Relaxed structures: AgAu2InSb2

In AgAu2InSb2, every Ag atom was replaced by Cu, Pd or Sn. Each began in the structure of AgAu2InSb2, and the atoms and the lattice relaxed within its symmetry.

AgAu2InSb2 (P-4m2), relaxed in AM05 (VASP):
{"group": "P-4m2", "cell": {"a": 4.607, "c": 6.562}, "sites": [["Ag", "1b", 0.5, 0.5, 0], ["Au", "2g", 0, 0.5, 0.2507], ["In", "1d", 0, 0, 0.5], ["Sb", "1a", 0, 0, 0], ["Sb", "1c", 0.5, 0.5, 0.5]]}

AgAu2InSb2 (P-4m2), relaxed in r2SCAN-L (VASP):
{"group": "P-4m2", "cell": {"a": 4.68, "c": 6.679}, "sites": [["Ag", "1b", 0.5, 0.5, 0], ["Au", "2g", 0, 0.5, 0.2508], ["In", "1d", 0, 0, 0.5], ["Sb", "1a", 0, 0, 0], ["Sb", "1c", 0.5, 0.5, 0.5]]}

CuAu2InSb2 (P-4m2), unstable to distortion according to a learned potential, relaxed in PBEsol (our DFT code):
{"group": "P-4m2", "cell": {"a": 4.54, "c": 6.49}, "sites": [["Au", "2g", 0, 0.5, 0.2358], ["Cu", "1b", 0.5, 0.5, 0], ["In", "1d", 0, 0, 0.5], ["Sb", "1a", 0, 0, 0], ["Sb", "1c", 0.5, 0.5, 0.5]]}

CuAu2InSb2 (P-4m2), unstable to distortion according to a learned potential, relaxed in r2SCAN-L (VASP):
{"group": "P-4m2", "cell": {"a": 4.593, "c": 6.632}, "sites": [["Au", "2g", 0, 0.5, 0.2338], ["Cu", "1b", 0.5, 0.5, 0], ["In", "1d", 0, 0, 0.5], ["Sb", "1a", 0, 0, 0], ["Sb", "1c", 0.5, 0.5, 0.5]]}

PdAu2InSb2 (P-4m2), unstable to distortion according to a learned potential, relaxed in PBEsol (our DFT code):
{"group": "P-4m2", "cell": {"a": 4.634, "c": 6.3}, "sites": [["Au", "2g", 0, 0.5, 0.249], ["In", "1d", 0, 0, 0.5], ["Pd", "1b", 0.5, 0.5, 0], ["Sb", "1a", 0, 0, 0], ["Sb", "1c", 0.5, 0.5, 0.5]]}

PdAu2InSb2 (P-4m2), unstable to distortion according to a learned potential, relaxed in r2SCAN-L (VASP):
{"group": "P-4m2", "cell": {"a": 4.711, "c": 6.375}, "sites": [["Au", "2g", 0, 0.5, 0.2496], ["In", "1d", 0, 0, 0.5], ["Pd", "1b", 0.5, 0.5, 0], ["Sb", "1a", 0, 0, 0], ["Sb", "1c", 0.5, 0.5, 0.5]]}

SnAu2InSb2 (P-4m2), relaxed in PBEsol (our DFT code):
{"group": "P-4m2", "cell": {"a": 4.737, "c": 6.704}, "sites": [["Au", "2g", 0, 0.5, 0.2524], ["In", "1d", 0, 0, 0.5], ["Sb", "1a", 0, 0, 0], ["Sb", "1c", 0.5, 0.5, 0.5], ["Sn", "1b", 0.5, 0.5, 0]]}

SnAu2InSb2 (P-4m2), relaxed in AM05 (VASP):
{"group": "P-4m2", "cell": {"a": 4.734, "c": 6.701}, "sites": [["Au", "2g", 0, 0.5, 0.2516], ["In", "1d", 0, 0, 0.5], ["Sb", "1a", 0, 0, 0], ["Sb", "1c", 0.5, 0.5, 0.5], ["Sn", "1b", 0.5, 0.5, 0]]}

SnAu2InSb2 (P-4m2), relaxed in r2SCAN-L (VASP):
{"group": "P-4m2", "cell": {"a": 4.804, "c": 6.839}, "sites": [["Au", "2g", 0, 0.5, 0.2547], ["In", "1d", 0, 0, 0.5], ["Sb", "1a", 0, 0, 0], ["Sb", "1c", 0.5, 0.5, 0.5], ["Sn", "1b", 0.5, 0.5, 0]]}

CuAu2InSb2 (P-4m2), held on the lattice of AgAu2InSb2, relaxed in r2SCAN (our DFT code):
{"group": "P-4m2", "cell": {"a": 4.65, "c": 6.614}, "sites": [["Au", "2g", 0, 0.5, 0.2348], ["Cu", "1b", 0.5, 0.5, 0], ["In", "1d", 0, 0, 0.5], ["Sb", "1a", 0, 0, 0], ["Sb", "1c", 0.5, 0.5, 0.5]]}

CuAu2InSb2 (P-4m2), held on the lattice of AgAu2InSb2, relaxed in PBEsol (our DFT code):
{"group": "P-4m2", "cell": {"a": 4.61, "c": 6.567}, "sites": [["Au", "2g", 0, 0.5, 0.2353], ["Cu", "1b", 0.5, 0.5, 0], ["In", "1d", 0, 0, 0.5], ["Sb", "1a", 0, 0, 0], ["Sb", "1c", 0.5, 0.5, 0.5]]}

CuAu2InSb2 (P-4m2), held on the lattice of AgAu2InSb2, relaxed in r2SCAN-L (VASP):
{"group": "P-4m2", "cell": {"a": 4.68, "c": 6.679}, "sites": [["Au", "2g", 0, 0.5, 0.2326], ["Cu", "1b", 0.5, 0.5, 0], ["In", "1d", 0, 0, 0.5], ["Sb", "1a", 0, 0, 0], ["Sb", "1c", 0.5, 0.5, 0.5]]}
